Relaxed structures: InGa4AsSb4

In InGa4AsSb4, every Ga atom was replaced by B or Al. Each began in the structure of InGa4AsSb4, and the atoms and the lattice relaxed within its symmetry.

InGa4AsSb4 (R3m), relaxed in BEEF-vdW (VASP):
{"group": "R3m", "cell": {"a": 4.424, "c": 54.32}, "sites": [["As", "3a", 0, 0, 0.8482], ["Ga", "3a", 0, 0, 0.0023], ["Ga", "3a", 0, 0, 0.1949], ["Ga", "3a", 0, 0, 0.4022], ["Ga", "3a", 0, 0, 0.8019], ["In", "3a", 0, 0, 0.5993], ["Sb", "3a", 0, 0, 0.0522], ["Sb", "3a", 0, 0, 0.2448], ["Sb", "3a", 0, 0, 0.452], ["Sb", "3a", 0, 0, 0.6523]]}

InB4AsSb4 (R3m), unstable to distortion according to a learned potential, relaxed in r2SCAN (our DFT code):
{"group": "R3m", "cell": {"a": 3.564, "c": 56.081}, "sites": [["As", "3a", 0, 0, 0.833], ["B", "3a", 0, 0, 0.0199], ["B", "3a", 0, 0, 0.1784], ["B", "3a", 0, 0, 0.4081], ["B", "3a", 0, 0, 0.7963], ["In", "3a", 0, 0, 0.6163], ["Sb", "3a", 0, 0, 0.0598], ["Sb", "3a", 0, 0, 0.2192], ["Sb", "3a", 0, 0, 0.4482], ["Sb", "3a", 0, 0, 0.6708]]}

InB4AsSb4 (R3m), unstable to distortion according to a learned potential, relaxed in PBEsol (our DFT code):
{"group": "R3m", "cell": {"a": 3.544, "c": 54.378}, "sites": [["As", "3a", 0, 0, 0.8353], ["B", "3a", 0, 0, 0.0181], ["B", "3a", 0, 0, 0.1807], ["B", "3a", 0, 0, 0.4077], ["B", "3a", 0, 0, 0.7974], ["In", "3a", 0, 0, 0.6118], ["Sb", "3a", 0, 0, 0.059], ["Sb", "3a", 0, 0, 0.2228], ["Sb", "3a", 0, 0, 0.4489], ["Sb", "3a", 0, 0, 0.6684]]}

InB4AsSb4 (R3m), unstable to distortion according to a learned potential, relaxed in BEEF-vdW (VASP):
{"group": "R3m", "cell": {"a": 3.604, "c": 56.706}, "sites": [["As", "3a", 0, 0, 0.8329], ["B", "3a", 0, 0, 0.0203], ["B", "3a", 0, 0, 0.1783], ["B", "3a", 0, 0, 0.4082], ["B", "3a", 0, 0, 0.7963], ["In", "3a", 0, 0, 0.6156], ["Sb", "3a", 0, 0, 0.0601], ["Sb", "3a", 0, 0, 0.219], ["Sb", "3a", 0, 0, 0.4483], ["Sb", "3a", 0, 0, 0.6711]]}

InAl4AsSb4 (R3m), relaxed in BEEF-vdW (VASP):
{"group": "R3m", "cell": {"a": 4.408, "c": 54.155}, "sites": [["Al", "3a", 0, 0, 0.1977], ["Al", "3a", 0, 0, 0.5978], ["Al", "3a", 0, 0, 0.8052], ["Al", "3a", 0, 0, 0.9979], ["As", "3a", 0, 0, 0.1515], ["In", "3a", 0, 0, 0.4008], ["Sb", "3a", 0, 0, 0.3479], ["Sb", "3a", 0, 0, 0.5479], ["Sb", "3a", 0, 0, 0.7555], ["Sb", "3a", 0, 0, 0.9479]]}

InAl4AsSb4 (R3m), held on the lattice of InGa4AsSb4, relaxed in r2SCAN (our DFT code):
{"group": "R3m", "cell": {"a": 4.333, "c": 53.249}, "sites": [["Al", "3a", 0, 0, 0.1975], ["Al", "3a", 0, 0, 0.5978], ["Al", "3a", 0, 0, 0.805], ["Al", "3a", 0, 0, 0.9981], ["As", "3a", 0, 0, 0.1512], ["In", "3a", 0, 0, 0.4009], ["Sb", "3a", 0, 0, 0.3482], ["Sb", "3a", 0, 0, 0.5479], ["Sb", "3a", 0, 0, 0.7553], ["Sb", "3a", 0, 0, 0.9481]]}

InAl4AsSb4 (R3m), held on the lattice of InGa4AsSb4, relaxed in PBEsol (our DFT code):
{"group": "R3m", "cell": {"a": 4.316, "c": 53.039}, "sites": [["Al", "3a", 0, 0, 0.1975], ["Al", "3a", 0, 0, 0.5978], ["Al", "3a", 0, 0, 0.8052], ["Al", "3a", 0, 0, 0.9982], ["As", "3a", 0, 0, 0.151], ["In", "3a", 0, 0, 0.4009], ["Sb", "3a", 0, 0, 0.3482], ["Sb", "3a", 0, 0, 0.5478], ["Sb", "3a", 0, 0, 0.7553], ["Sb", "3a", 0, 0, 0.9481]]}

InAl4AsSb4 (R3m), held on the lattice of InGa4AsSb4, relaxed in BEEF-vdW (VASP):
{"group": "R3m", "cell": {"a": 4.424, "c": 54.32}, "sites": [["Al", "3a", 0, 0, 0.0021], ["Al", "3a", 0, 0, 0.1948], ["Al", "3a", 0, 0, 0.4022], ["Al", "3a", 0, 0, 0.8023], ["As", "3a", 0, 0, 0.8485], ["In", "3a", 0, 0, 0.5991], ["Sb", "3a", 0, 0, 0.0521], ["Sb", "3a", 0, 0, 0.2446], ["Sb", "3a", 0, 0, 0.4521], ["Sb", "3a", 0, 0, 0.6522]]}
